Relaxed structures from a DFT study of interstitial Cl in In2O3 (Ia-3)

They can include metastable forms and reference structures, such as a clean host or a free molecule. Learned potentials proposed many of the starting structures, and made any amorphous part.

A periodic cell (ClIn64O96, charge +1), relaxed in r2SCAN:
161
Lattice="-10.1568 -10.1568 0 -10.1568 0 -10.1568 0 -10.1568 -10.1568" pbc="T T T"
O -11.572 -11.488 -19.352
O -14.275 -13.813 -18.963
O -16.584 -16.215 -18.892
In -13.049 -15.232 -17.765
In -12.359 -10.157 -17.795
In -10.157 -7.618 -17.468
In -15.235 -12.697 -17.421
O -16.578 -14.269 -16.661
O -13.892 -11.125 -16.662
O -8.803 -9.182 -16.726
O -16.164 -18.924 -16.607
O -14.279 -16.663 -16.577
O -11.15 -11.626 -16.607
O -18.887 -16.557 -16.237
O -13.816 -13.897 -16.198
O -11.584 -8.837 -16.238
In -10.111 -10.281 -15.353
In -7.514 -7.953 -15.343
In -12.698 -17.436 -15.247
In -15.236 -15.237 -15.236
In -17.763 -13.035 -15.23
In -12.705 -12.357 -15.232
O -13.795 -18.978 -14.277
O -16.664 -16.589 -14.275
O -11.583 -13.891 -14.274
O -8.712 -11.564 -14.268
O -13.805 -8.803 -14.275
O -8.957 -8.984 -14.04
Cl -10.158 -7.617 -14.035
O -11.355 -6.251 -14.039
O -11.131 -16.663 -13.912
O -16.212 -13.818 -13.898
O -14.257 -11.575 -13.898
O -13.899 -16.209 -13.817
O -19.004 -14.288 -13.834
O -8.821 -14.296 -13.824
O -11.466 -11.104 -13.835
O -6.368 -9.209 -13.807
In -15.222 -17.784 -13.044
In -10.149 -12.715 -13.049
In -17.451 -15.241 -12.718
In -12.354 -15.238 -12.711
In -13.019 -10.152 -12.717
In -7.879 -10.245 -12.691
In -2.876 -10.15 -12.699
In -12.435 -4.99 -12.69
In -10.157 -17.774 -12.371
In -15.235 -12.696 -12.366
In -5.08 -12.697 -12.353
In -10.156 -7.617 -11.684
O -11.494 -19.337 -11.594
O -8.821 -16.212 -11.594
O -13.896 -14.263 -11.602
O -16.573 -11.129 -11.602
O -11.128 -13.807 -11.509
O -19.342 -11.586 -11.509
O -9.162 -11.605 -11.498
O -6.391 -11.152 -11.548
O -11.514 -9.238 -11.481
O -14.261 -8.737 -11.516
O -4.109 -8.731 -11.495
O -6.052 -6.498 -11.517
O -8.799 -5.995 -11.481
O -11.153 -3.63 -11.497
O -11.585 -16.571 -11.144
O -16.671 -13.9 -11.148
O -6.514 -13.905 -11.13
O -13.8 -11.492 -11.147
O -3.647 -11.489 -11.129
O -8.639 -8.883 -11.064
O -11.674 -6.351 -11.064
In -7.624 -17.44 -10.17
In -15.234 -15.224 -10.181
In -10.159 -15.24 -10.174
In -12.702 -13.042 -10.179
In -17.767 -12.35 -10.18
In -15.236 -10.167 -10.18
In -2.534 -7.952 -10.171
In -5.103 -15.232 -10.145
In -7.6 -12.379 -10.133
In -10.151 -10.256 -10.119
In -5.056 -10.16 -10.145
In -12.774 -7.981 -10.113
In -7.539 -7.252 -10.114
In -10.163 -4.979 -10.119
In -12.716 -2.857 -10.132
O -8.74 -13.904 -9.194
O -11.602 -11.513 -9.173
O -16.651 -8.819 -9.207
O -6.483 -8.821 -9.177
O -13.831 -6.414 -9.177
O -3.663 -6.416 -9.208
O -8.71 -3.722 -9.174
O -9.188 -16.659 -8.841
O -11.501 -14.263 -8.752
O -14.274 -13.801 -8.839
O -16.196 -11.591 -8.839
O -6.038 -11.581 -8.807
O -11.11 -8.728 -8.846
O -0.97 -8.733 -8.843
O -9.204 -6.509 -8.847
O -8.812 -0.972 -8.754
O -8.803 -11.153 -8.714
O -13.909 -9.205 -8.721
O -3.731 -9.178 -8.736
O -6.404 -6.029 -8.723
O -11.51 -4.083 -8.714
In -10.172 -12.703 -7.973
In -15.241 -7.614 -7.971
In -5.072 -7.622 -7.971
In -10.142 -2.532 -7.975
In -17.415 -10.176 -7.654
In -2.899 -5.06 -7.654
In -7.955 -15.235 -7.637
In -12.352 -10.155 -7.614
In -7.264 -10.161 -7.609
In -7.962 -5.082 -7.615
In -10.156 -7.62 -7.285
In -5.079 -2.541 -7.286
O -1.354 -6.054 -6.567
O -13.897 -11.127 -6.515
O -8.81 -9.187 -6.517
O -4.149 -6.47 -6.451
O -11.503 -6.052 -6.519
O -6.418 -4.112 -6.515
O -9.162 -13.765 -6.449
O -11.123 -11.58 -6.428
O -6.035 -8.73 -6.421
O -9.192 -3.657 -6.429
O -11.578 -8.815 -6.069
O -8.735 -6.423 -6.07
O -3.651 -3.734 -6.061
O -6.507 -1.346 -6.061
O -6.497 -11.497 -6.042
In -10.201 -15.111 -5.196
In -2.643 -7.284 -5.186
In -12.706 -12.324 -5.091
In -10.151 -10.153 -5.09
In -5.076 -10.156 -5.079
In -7.615 -7.959 -5.089
In -10.163 -5.085 -5.092
In -5.093 -5.06 -5.078
In -7.608 -2.914 -5.093
In -5.064 -0.021 -5.078
O -8.73 -11.502 -4.118
O -6.518 -6.416 -4.121
O -1.444 -3.673 -4.111
O -9.183 -8.73 -3.754
O -11.493 -11.098 -3.666
O -6.413 -9.185 -3.66
O -3.787 -6.028 -3.651
O -6.052 -3.65 -3.733
O -4.105 -1.431 -3.732
In -10.164 -12.678 -2.891
In -5.091 -7.609 -2.887
In -7.959 -10.155 -2.554
In -7.282 -5.088 -2.544
O -3.768 -4.085 -1.39
O -6.05 -6.506 -1.339
O -8.729 -8.821 -0.988
In -10.154 -10.151 -0.019

A periodic cell (ClIn64O96, charge +3), relaxed in r2SCAN:
161
Lattice="-10.1568 -10.1568 0 -10.1568 0 -10.1568 0 -10.1568 -10.1568" pbc="T T T"
In -10.165 -10.142 -20.281
O -11.6 -11.515 -19.382
O -14.284 -13.789 -18.959
O -16.592 -16.188 -18.87
In -13.076 -15.23 -17.758
In -12.393 -10.204 -17.825
In -15.265 -12.682 -17.422
In -10.147 -7.572 -17.449
O -11.168 -11.635 -16.651
O -8.73 -9.138 -16.722
O -16.153 -18.878 -16.608
O -14.279 -16.638 -16.557
O -16.594 -14.245 -16.637
O -13.883 -11.111 -16.64
O -18.911 -16.578 -16.193
O -13.825 -13.879 -16.2
In -9.226 -11.081 -16.156
O -11.579 -8.788 -16.149
In -7.541 -7.902 -15.329
In -12.718 -17.415 -15.215
In -15.246 -15.207 -15.219
In -10.175 -15.204 -15.232
In -17.795 -13.009 -15.214
In -12.727 -12.36 -15.239
In -5.126 -10.159 -15.224
Cl -10.783 -9.51 -14.586
O -13.877 -18.959 -14.259
O -16.673 -16.558 -14.265
O -13.799 -8.805 -14.266
O -11.561 -13.823 -14.246
O -8.665 -11.577 -14.214
O -11.143 -16.623 -13.884
O -16.216 -13.788 -13.884
O -14.236 -11.566 -13.883
O -6.55 -9.154 -13.851
O -9.366 -8.754 -13.937
O -11.125 -6.506 -13.88
O -13.91 -16.181 -13.799
O -8.798 -14.309 -13.795
O -18.99 -14.245 -13.792
O -11.49 -11.098 -13.744
In -15.256 -17.751 -13.029
In -10.108 -12.755 -12.993
In -17.444 -15.207 -12.689
In -12.369 -15.228 -12.676
In -7.94 -10.198 -12.654
In -2.908 -10.131 -12.684
In -12.368 -5.046 -12.689
In -13.113 -10.127 -12.64
In -10.183 -17.761 -12.336
In -15.245 -12.695 -12.346
In -5.078 -12.686 -12.317
In -10.213 -7.543 -12.258
O -8.838 -16.198 -11.566
O -13.901 -14.251 -11.569
O -16.584 -11.118 -11.571
O -6.419 -11.128 -11.563
O -11.51 -9.175 -11.585
O -8.826 -6.037 -11.578
O -11.518 -19.334 -11.54
O -11.136 -13.807 -11.482
O -9.194 -11.57 -11.497
O -14.273 -8.697 -11.486
O -4.144 -8.718 -11.491
O -6.072 -6.486 -11.501
O -11.131 -3.639 -11.488
O -19.346 -11.571 -11.422
O -8.746 -8.8 -11.207
O -11.596 -16.568 -11.102
O -16.673 -13.886 -11.111
O -6.524 -13.883 -11.11
O -13.819 -11.496 -11.119
O -3.67 -11.477 -11.121
O -11.631 -6.391 -11.107
In -7.633 -17.395 -10.159
In -15.213 -10.149 -10.183
In -7.621 -7.267 -10.157
In -10.167 -5.092 -10.176
In -5.086 -5.073 -10.156
In -12.744 -2.889 -10.185
In -10.174 -15.222 -10.138
In -5.099 -15.215 -10.137
In -12.706 -13.033 -10.137
In -17.775 -12.356 -10.143
In -7.624 -12.35 -10.118
In -10.177 -10.146 -10.146
In -5.096 -10.142 -10.141
In -12.708 -7.948 -10.13
In -2.566 -7.947 -10.149
O -16.601 -8.756 -9.263
O -8.757 -13.875 -9.169
O -11.601 -11.483 -9.176
O -6.533 -8.806 -9.187
O -13.816 -6.395 -9.186
O -3.672 -6.415 -9.175
O -8.745 -3.747 -9.188
O -9.189 -16.639 -8.808
O -14.285 -13.802 -8.812
O -16.202 -11.572 -8.832
O -6.065 -11.557 -8.796
O -11.135 -8.715 -8.813
O -9.198 -6.493 -8.818
O -11.557 -4.175 -8.786
O -11.51 -14.256 -8.712
O -8.836 -11.102 -8.727
O -13.904 -9.184 -8.725
O -3.754 -9.177 -8.722
O -0.995 -8.753 -8.736
O -6.431 -6.031 -8.73
O -8.862 -0.973 -8.527
In -10.268 -2.669 -8.103
In -15.201 -7.568 -7.977
In -5.106 -7.606 -7.957
In -10.182 -12.674 -7.938
In -17.287 -10.049 -7.763
In -7.966 -15.195 -7.61
In -12.381 -10.147 -7.599
In -7.303 -10.132 -7.599
In -7.958 -5.062 -7.623
In -2.894 -5.068 -7.621
In -10.181 -7.59 -7.267
In -5.098 -2.545 -7.284
O -13.98 -11.127 -6.5
O -8.841 -9.146 -6.48
O -1.354 -6.067 -6.489
O -11.505 -6.002 -6.49
O -6.409 -4.113 -6.495
O -9.207 -13.796 -6.401
O -11.171 -11.557 -6.4
O -6.066 -8.711 -6.409
O -4.117 -6.496 -6.42
O -9.183 -3.44 -6.373
O -8.741 -6.34 -6.052
O -6.728 -1.296 -6.059
O -6.513 -11.475 -6.029
O -11.614 -8.79 -6.039
O -3.67 -3.731 -6.042
In -12.729 -12.34 -5.061
In -10.185 -10.13 -5.055
In -5.096 -10.134 -5.068
In -7.641 -7.934 -5.068
In -5.057 -5.102 -5.074
In -0.016 -5.05 -5.06
In -2.596 -7.192 -5.047
In -7.485 -3.034 -4.969
O -8.76 -11.472 -4.071
O -6.512 -6.41 -4.109
O -1.448 -3.725 -4.097
O -9.201 -8.706 -3.712
O -5.977 -3.713 -3.681
O -4.168 -1.406 -3.736
O -11.532 -11.111 -3.633
O -6.427 -9.174 -3.637
O -3.751 -6.036 -3.62
In -10.173 -12.668 -2.857
In -5.101 -7.61 -2.873
In -7.972 -10.134 -2.514
In -7.266 -5.112 -2.494
O -3.759 -4.106 -1.416
O -6.048 -6.498 -1.322
O -8.752 -8.812 -0.921

A periodic cell (ClIn64O96, atomic moments summing to 0.9 μB), relaxed in r2SCAN:
161
Lattice="-10.1568 -10.1568 0 -10.1568 0 -10.1568 0 -10.1568 -10.1568" pbc="T T T"
In -20.252 -20.275 -20.271
O -11.565 -11.481 -19.34
O -14.249 -13.781 -18.974
O -16.598 -16.126 -18.945
Cl -18.114 -18.679 -18.643
In -13.058 -15.239 -17.785
In -12.347 -10.167 -17.76
In -15.25 -12.699 -17.434
In -10.167 -7.591 -17.426
O -16.599 -14.268 -16.667
O -13.907 -11.134 -16.66
O -16.165 -18.998 -16.615
O -14.296 -16.68 -16.594
O -11.16 -11.609 -16.548
O -8.84 -9.357 -16.417
O -18.888 -16.621 -16.22
O -13.837 -13.916 -16.209
O -11.586 -8.806 -16.203
In -12.706 -17.43 -15.256
In -15.268 -15.257 -15.255
In -17.779 -13.038 -15.234
In -12.728 -12.379 -15.235
In -7.614 -8.007 -15.227
In -10.139 -5.086 -15.223
In -10.24 -10.169 -15.132
O -16.675 -16.601 -14.275
O -11.59 -13.904 -14.273
O -13.806 -8.817 -14.284
O -13.766 -18.964 -14.236
O -8.734 -11.527 -14.245
O -11.149 -16.661 -13.918
O -16.211 -13.833 -13.9
O -14.284 -11.583 -13.894
O -11.112 -6.502 -13.884
O -13.916 -16.204 -13.833
O -18.965 -14.265 -13.802
O -8.83 -14.278 -13.824
O -11.532 -11.164 -13.773
O -6.396 -9.201 -13.815
O -9.19 -8.731 -13.826
In -15.23 -17.78 -13.034
In -10.153 -12.705 -13.03
In -17.433 -15.252 -12.697
In -12.382 -15.236 -12.716
In -7.956 -10.157 -12.691
In -2.845 -10.154 -12.665
In -13.045 -10.144 -12.703
In -12.335 -5.07 -12.693
In -10.182 -17.768 -12.389
In -15.251 -12.715 -12.368
In -5.065 -12.669 -12.352
In -10.151 -7.613 -12.324
O -8.86 -16.104 -11.68
O -13.91 -14.271 -11.582
O -6.403 -11.095 -11.581
O -11.491 -9.19 -11.58
O -8.807 -6.049 -11.571
O -11.474 -19.343 -11.549
O -11.17 -13.782 -11.516
O -9.191 -11.575 -11.493
O -19.323 -11.549 -11.461
O -16.569 -11.156 -11.549
O -14.226 -8.732 -11.523
O -4.091 -8.719 -11.489
O -6.044 -6.509 -11.502
O -11.099 -3.646 -11.486
O -11.599 -16.563 -11.158
O -13.796 -11.52 -11.151
O -16.665 -13.906 -11.12
O -6.498 -13.849 -11.139
O -3.642 -11.481 -11.111
O -8.716 -8.818 -11.099
O -11.581 -6.414 -11.117
In -7.628 -17.193 -10.362
In -10.209 -15.155 -10.187
In -5.055 -15.184 -10.166
In -7.609 -12.316 -10.159
In -10.155 -10.147 -10.155
In -12.699 -7.959 -10.153
In -5.078 -5.089 -10.16
In -12.674 -2.858 -10.158
In -12.707 -13.03 -10.149
In -17.776 -12.378 -10.134
In -15.159 -10.246 -10.149
In -5.06 -10.142 -10.148
In -2.52 -7.95 -10.15
In -7.609 -7.279 -10.148
In -10.149 -5.089 -10.149
O -16.218 -8.473 -9.787
O -8.745 -13.821 -9.212
O -11.586 -11.48 -9.19
O -6.482 -8.809 -9.182
O -13.815 -6.408 -9.196
O -3.639 -6.411 -9.186
O -8.724 -3.779 -9.183
O -9.333 -16.458 -8.833
O -14.283 -13.804 -8.822
O -6.039 -11.566 -8.814
O -11.123 -8.719 -8.817
O -0.959 -8.727 -8.793
O -9.18 -6.516 -8.811
O -11.53 -14.209 -8.721
O -16.217 -11.543 -8.734
O -8.813 -11.091 -8.726
O -13.875 -9.211 -8.719
O -3.717 -9.18 -8.723
O -6.405 -6.056 -8.733
O -11.508 -4.122 -8.737
O -8.833 -1.097 -8.665
In -10.15 -12.67 -7.962
In -15.25 -7.617 -7.991
In -5.062 -7.619 -7.957
In -10.201 -2.582 -7.942
In -7.995 -15.208 -7.651
In -12.331 -10.152 -7.609
In -7.267 -10.145 -7.619
In -7.95 -5.094 -7.617
In -2.867 -5.079 -7.621
In -10.153 -7.621 -7.275
In -7.362 -0.346 -7.304
In -5.022 -2.57 -7.243
O -13.856 -11.144 -6.493
O -8.808 -9.185 -6.505
O -11.515 -6.051 -6.522
O -1.34 -6.031 -6.483
O -6.408 -4.123 -6.507
O -9.198 -13.811 -6.414
O -11.102 -11.572 -6.409
O -6.041 -8.729 -6.417
O -4.092 -6.504 -6.426
O -9.184 -3.664 -6.415
O -6.512 -11.498 -6.048
O -11.574 -8.815 -6.042
O -8.742 -6.418 -6.048
O -3.617 -3.75 -6.035
O -6.381 -1.464 -5.872
In -12.658 -12.356 -5.064
In -10.136 -10.153 -5.072
In -5.083 -10.158 -5.081
In -15.151 -10.14 -5.055
In -7.614 -7.955 -5.084
In -2.529 -7.266 -5.073
In -10.178 -5.087 -5.093
In -5.055 -5.088 -5.089
In -7.631 -2.943 -5.041
O -6.49 -6.414 -4.15
O -8.708 -11.492 -4.084
O -1.398 -3.731 -4.093
O -9.184 -8.72 -3.764
O -3.718 -6.043 -3.657
O -6.009 -3.649 -3.749
O -4.058 -1.419 -3.719
O -11.465 -11.117 -3.636
O -6.408 -9.18 -3.646
In -10.13 -12.682 -2.857
In -5.063 -7.613 -2.891
In -7.241 -5.021 -2.596
In -7.941 -10.133 -2.521
O -5.995 -6.365 -1.445
O -3.711 -4.077 -1.432
O -8.729 -8.739 -1.05

A periodic cell (ClIn64O96, charge +2, atomic moments summing to 0.9 μB), relaxed in r2SCAN:
161
Lattice="-10.1568 -10.1568 0 -10.1568 0 -10.1568 0 -10.1568 -10.1568" pbc="T T T"
In -10.157 -10.148 -20.296
O -11.589 -11.523 -19.391
O -14.281 -13.8 -18.959
O -16.591 -16.197 -18.871
In -12.421 -10.229 -17.854
In -13.065 -15.232 -17.757
In -10.19 -7.577 -17.471
In -15.264 -12.693 -17.422
O -8.72 -9.118 -16.785
O -11.177 -11.655 -16.671
O -13.903 -11.135 -16.657
O -16.164 -18.878 -16.597
O -14.273 -16.645 -16.562
O -16.592 -14.258 -16.639
O -11.804 -8.819 -16.28
O -18.923 -16.593 -16.197
O -13.818 -13.883 -16.195
In -9.366 -10.942 -16.034
In -7.557 -7.915 -15.287
In -12.706 -17.421 -15.221
In -15.236 -15.214 -15.22
In -10.168 -15.216 -15.227
In -17.788 -13.019 -15.216
In -12.726 -12.353 -15.217
In -5.105 -10.155 -15.223
Cl -10.664 -9.083 -14.803
O -13.84 -18.965 -14.26
O -16.662 -16.561 -14.264
O -11.578 -13.88 -14.257
O -13.817 -8.789 -14.262
O -8.65 -11.558 -14.215
O -11.133 -16.644 -13.885
O -16.211 -13.798 -13.884
O -14.28 -11.557 -13.896
O -11.137 -6.476 -13.861
O -13.902 -16.193 -13.8
O -18.983 -14.252 -13.791
O -8.806 -14.283 -13.792
O -6.47 -9.172 -13.828
O -9.143 -8.68 -13.8
O -11.541 -11.231 -13.747
In -15.242 -17.759 -13.031
In -10.143 -12.721 -13
In -17.433 -15.216 -12.689
In -12.363 -15.237 -12.68
In -13.046 -10.133 -12.691
In -2.898 -10.143 -12.688
In -12.366 -5.048 -12.684
In -7.942 -10.16 -12.641
In -15.236 -12.69 -12.352
In -10.172 -17.77 -12.339
In -5.08 -12.686 -12.325
In -10.186 -7.556 -12.253
O -11.509 -19.34 -11.559
O -8.829 -16.204 -11.569
O -13.895 -14.255 -11.573
O -16.579 -11.12 -11.574
O -6.421 -11.128 -11.568
O -11.489 -9.175 -11.58
O -8.812 -6.031 -11.564
O -11.129 -13.816 -11.484
O -9.182 -11.571 -11.493
O -14.247 -8.712 -11.501
O -4.13 -8.724 -11.495
O -6.059 -6.492 -11.496
O -11.127 -3.643 -11.487
O -19.34 -11.577 -11.442
O -11.589 -16.574 -11.109
O -16.66 -13.886 -11.116
O -6.517 -13.887 -11.112
O -13.798 -11.494 -11.141
O -3.668 -11.485 -11.119
O -8.738 -8.804 -11.115
O -11.616 -6.393 -11.103
In -7.629 -17.408 -10.156
In -15.233 -15.232 -10.159
In -15.198 -10.152 -10.198
In -5.1 -10.145 -10.151
In -2.558 -7.951 -10.159
In -10.162 -5.09 -10.168
In -12.737 -2.896 -10.18
In -10.167 -15.226 -10.146
In -5.096 -15.225 -10.139
In -12.699 -13.032 -10.149
In -17.767 -12.352 -10.149
In -7.626 -12.355 -10.127
In -10.168 -10.153 -10.137
In -12.7 -7.956 -10.138
In -7.613 -7.261 -10.142
O -16.598 -8.774 -9.258
O -8.748 -13.887 -9.168
O -11.595 -11.491 -9.175
O -6.518 -8.805 -9.178
O -13.813 -6.404 -9.184
O -3.663 -6.417 -9.176
O -8.729 -3.748 -9.197
O -9.196 -16.648 -8.813
O -14.278 -13.801 -8.814
O -16.182 -11.578 -8.841
O -6.061 -11.567 -8.805
O -0.991 -8.759 -8.783
O -11.134 -8.722 -8.807
O -9.194 -6.488 -8.807
O -11.541 -4.162 -8.774
O -11.508 -14.264 -8.717
O -8.832 -11.119 -8.716
O -13.899 -9.19 -8.729
O -3.76 -9.181 -8.743
O -6.423 -6.029 -8.725
O -8.848 -0.975 -8.576
In -10.229 -2.656 -8.088
In -15.205 -7.582 -7.973
In -5.095 -7.61 -7.957
In -10.175 -12.687 -7.939
In -17.291 -10.079 -7.751
In -7.971 -15.218 -7.604
In -12.371 -10.149 -7.602
In -7.295 -10.14 -7.604
In -7.961 -5.066 -7.615
In -2.894 -5.065 -7.621
In -10.173 -7.599 -7.266
In -5.091 -2.538 -7.278
O -13.955 -11.125 -6.498
O -8.832 -9.156 -6.485
O -1.359 -6.065 -6.479
O -11.5 -6.018 -6.493
O -6.412 -4.107 -6.499
O -9.204 -13.806 -6.399
O -11.158 -11.567 -6.403
O -6.06 -8.714 -6.411
O -4.136 -6.474 -6.425
O -9.188 -3.505 -6.383
O -6.671 -1.298 -6.06
O -6.52 -11.481 -6.036
O -11.6 -8.8 -6.04
O -8.738 -6.363 -6.045
O -3.667 -3.729 -6.042
In -12.719 -12.342 -5.064
In -10.174 -10.14 -5.062
In -5.093 -10.136 -5.076
In -7.634 -7.941 -5.067
In -5.073 -5.084 -5.07
In -0.011 -5.059 -5.055
In -2.625 -7.181 -5.048
In -7.512 -3.001 -4.999
O -8.751 -11.482 -4.079
O -6.512 -6.408 -4.105
O -1.441 -3.723 -4.099
O -9.196 -8.718 -3.718
O -6.002 -3.691 -3.694
O -4.148 -1.415 -3.735
O -11.519 -11.116 -3.639
O -6.431 -9.175 -3.643
O -3.765 -6.021 -3.618
In -10.168 -12.676 -2.863
In -5.099 -7.616 -2.867
In -7.966 -10.142 -2.522
In -7.272 -5.099 -2.503
O -3.758 -4.107 -1.416
O -6.05 -6.5 -1.323
O -8.741 -8.816 -0.934

A periodic cell (ClIn64O96, charge -1), relaxed in r2SCAN:
161
Lattice="-10.1568 -10.1568 0 -10.1568 0 -10.1568 0 -10.1568 -10.1568" pbc="T T T"
In -20.295 -20.295 -20.295
O -11.571 -11.467 -19.348
O -14.315 -13.796 -18.985
O -16.569 -16.202 -18.891
In -13.059 -15.204 -17.78
In -12.312 -10.15 -17.763
In -15.205 -12.707 -17.409
In -10.146 -7.612 -17.425
O -16.58 -14.281 -16.657
O -13.853 -11.135 -16.65
O -8.805 -9.177 -16.652
O -16.203 -18.891 -16.57
O -14.284 -16.653 -16.581
O -11.099 -11.573 -16.559
O -18.893 -16.569 -16.203
O -13.807 -13.889 -16.189
O -11.566 -8.808 -16.193
In -12.709 -17.408 -15.206
In -15.235 -15.235 -15.239
In -10.15 -15.23 -15.188
In -17.783 -13.065 -15.201
In -12.672 -12.349 -15.223
In -15.184 -10.147 -15.23
In -10.139 -10.146 -15.226
In -7.613 -7.955 -15.234
O -13.799 -18.985 -14.318
O -16.655 -16.578 -14.289
O -8.718 -11.495 -14.255
O -11.573 -13.874 -14.23
O -13.781 -8.811 -14.25
O -11.133 -16.651 -13.852
O -16.186 -13.805 -13.892
O -14.23 -11.571 -13.875
O -9.18 -8.716 -13.913
O -11.137 -6.51 -13.908
O -13.888 -16.186 -13.81
O -18.987 -14.312 -13.8
O -8.813 -14.251 -13.782
O -11.475 -11.11 -13.797
O -6.402 -9.186 -13.802
In -15.201 -17.779 -13.064
In -10.146 -12.675 -13.009
In -17.408 -15.199 -12.714
In -12.348 -15.224 -12.673
In -7.941 -10.166 -12.698
In -13.01 -10.146 -12.674
In -2.855 -10.142 -12.716
In -12.384 -5.084 -12.718
In -15.224 -12.67 -12.351
In -5.085 -12.717 -12.382
In -10.156 -7.608 -12.363
In -10.151 -17.763 -12.31
O -11.464 -19.35 -11.572
O -8.807 -16.194 -11.564
O -13.873 -14.228 -11.575
O -6.4 -11.167 -11.592
O -16.558 -11.095 -11.574
O -11.473 -9.179 -11.56
O -4 -8.721 -11.58
O -5.945 -6.377 -11.61
O -8.791 -6.029 -11.562
O -11.109 -13.798 -11.475
O -19.347 -11.571 -11.468
O -9.179 -11.562 -11.47
O -14.255 -8.716 -11.494
O -11.171 -3.627 -11.515
O -3.629 -11.514 -11.169
O -8.711 -8.806 -11.213
O -11.595 -6.399 -11.167
O -11.573 -16.56 -11.098
O -6.51 -13.906 -11.134
O -16.65 -13.847 -11.137
O -13.798 -11.474 -11.111
In -7.467 -7.247 -10.366
In -15.228 -15.183 -10.151
In -7.609 -12.361 -10.153
In -17.763 -12.311 -10.151
In -4.981 -10.2 -10.194
In -2.527 -7.958 -10.151
In -12.696 -7.941 -10.164
In -10.198 -4.981 -10.199
In -7.611 -17.424 -10.143
In -10.146 -15.227 -10.139
In -12.675 -13.01 -10.148
In -15.225 -10.138 -10.145
In -10.102 -10.103 -10.103
In -12.716 -2.853 -10.143
O -6.061 -8.595 -9.638
O -8.717 -13.911 -9.178
O -11.563 -11.473 -9.18
O -16.649 -8.803 -9.177
O -13.803 -6.401 -9.188
O -3.647 -6.39 -9.204
O -8.741 -3.642 -9.212
O -9.178 -16.651 -8.804
O -14.251 -13.779 -8.813
O -16.194 -11.564 -8.808
O -6.04 -11.545 -8.783
O -11.203 -8.713 -8.804
O -0.933 -8.703 -8.811
O -6.483 -5.974 -8.809
O -11.496 -14.257 -8.718
O -8.813 -11.212 -8.705
O -13.908 -9.177 -8.715
O -3.645 -9.212 -8.736
O -11.575 -4.008 -8.722
O -8.811 -0.93 -8.704
O -9.598 -6.097 -8.631
Cl -8.315 -8.34 -8.356
In -15.232 -7.612 -7.955
In -5.084 -7.637 -8.035
In -10.152 -2.524 -7.958
In -10.172 -12.702 -7.94
In -7.956 -15.233 -7.613
In -12.361 -10.157 -7.607
In -17.424 -10.144 -7.612
In -8.034 -5.077 -7.642
In -2.892 -5.083 -7.628
In -7.277 -10.361 -7.451
In -10.334 -7.484 -7.252
In -5.099 -2.549 -7.275
O -13.909 -11.138 -6.51
O -5.99 -8.809 -6.484
O -4.132 -6.527 -6.454
O -1.353 -6.044 -6.511
O -6.456 -4.127 -6.524
O -9.19 -13.804 -6.401
O -11.169 -11.597 -6.396
O -11.594 -5.957 -6.395
O -9.206 -3.647 -6.393
O -8.661 -9.571 -6.103
O -3.684 -3.762 -6.05
O -11.56 -8.792 -6.032
O -8.8 -6.481 -5.985
O -6.512 -1.351 -6.044
O -6.395 -11.598 -5.943
In -12.721 -12.385 -5.084
In -7.639 -8.03 -5.075
In -2.55 -7.274 -5.099
In -5.119 -5.118 -5.118
In -0.012 -5.086 -5.083
In -7.628 -2.89 -5.081
In -5.083 -0.009 -5.086
In -10.208 -10.195 -4.972
O -6.525 -6.453 -4.125
O -1.431 -3.75 -4.111
O -8.724 -11.57 -4.013
O -6.05 -3.683 -3.759
O -3.76 -6.049 -3.683
O -4.113 -1.43 -3.749
O -11.518 -11.174 -3.623
O -6.393 -9.203 -3.65
O -9.209 -8.739 -3.639
In -10.143 -12.716 -2.853
In -5.081 -7.626 -2.888
In -7.957 -10.151 -2.523
In -7.275 -5.096 -2.547
O -3.75 -4.111 -1.429
O -6.043 -6.509 -1.35
O -8.702 -8.811 -0.928
In -5.085 -5.081 -0.009

A periodic cell (ClIn32O48, charge +1), relaxed in r2SCAN:
81
Lattice="0 0 -10.1568 0 10.1568 0 10.1568 0 0" pbc="T T T"
In 5.078 0.01 -10.146
In 10.15 0.036 -10.13
In 7.676 2.108 -10.138
In 2.533 2.863 -10.102
In 10.138 5.111 -10.132
In 7.648 7.335 -10.145
In 2.431 8.113 -10.112
Cl 3.58 5.468 -9.705
O 3.681 1.346 -9.157
O 8.724 8.861 -9.172
O 6.612 3.619 -9.07
O 1.307 6.532 -9.138
O 6.137 6.437 -8.873
O 9.203 1.432 -8.783
O 0.946 3.697 -8.789
O 4.089 8.726 -8.824
O 6.429 0.928 -8.722
O 8.813 6.068 -8.71
O 1.304 9.271 -8.674
O 3.652 3.965 -8.442
In 5.139 2.47 -7.872
In 10.112 7.663 -7.916
In 2.888 0.005 -7.578
In 7.957 0.006 -7.577
In 7.301 5.111 -7.563
In 2.063 5.113 -7.491
In 5.068 7.566 -7.331
In 10.148 2.548 -7.243
O 1.34 0.985 -6.477
O 8.819 4.124 -6.469
O 3.705 6.044 -6.478
O 6.4 9.16 -6.524
O 4.113 1.405 -6.383
O 6.064 3.659 -6.379
O 0.924 6.554 -6.355
O 9.17 8.76 -6.387
O 3.656 8.793 -6.058
O 8.729 1.353 -6.027
O 1.384 3.733 -5.98
O 6.476 6.428 -6.036
In 10.151 0.017 -5.054
In 2.53 2.185 -5.067
In 7.624 2.884 -5.054
In 5.073 5.082 -5.065
In 7.6 7.974 -5.078
In 5.073 10.118 -5.087
In 10.146 5.094 -5.046
In 2.542 7.295 -5.049
O 6.508 1.32 -4.124
O 3.659 3.719 -4.114
O 8.739 6.452 -4.127
O 1.427 8.834 -4.09
O 3.733 0.943 -3.662
O 0.963 1.444 -3.712
O 9.201 3.656 -3.717
O 4.104 6.492 -3.697
O 6.045 8.742 -3.736
O 6.422 4.109 -3.614
O 1.331 6.052 -3.63
O 8.809 9.195 -3.644
In 5.086 2.481 -2.933
In 0.004 7.644 -2.878
In 2.858 5.026 -2.582
In 8.024 5.115 -2.604
In 2.178 0.031 -2.533
In 7.282 0.007 -2.542
In 0.003 2.559 -2.172
In 5.044 7.693 -2.208
O 6.462 6.152 -1.558
O 8.837 0.978 -1.431
O 4.185 3.608 -1.362
O 1.356 4.105 -1.383
O 3.716 9.233 -1.407
O 6.071 1.444 -1.328
O 9.192 6.52 -1.339
O 0.921 8.796 -1.336
O 3.441 6.567 -1.066
O 8.654 3.779 -0.95
O 6.491 8.835 -0.97
O 1.427 1.363 -0.94
In 5.696 4.755 -0.308
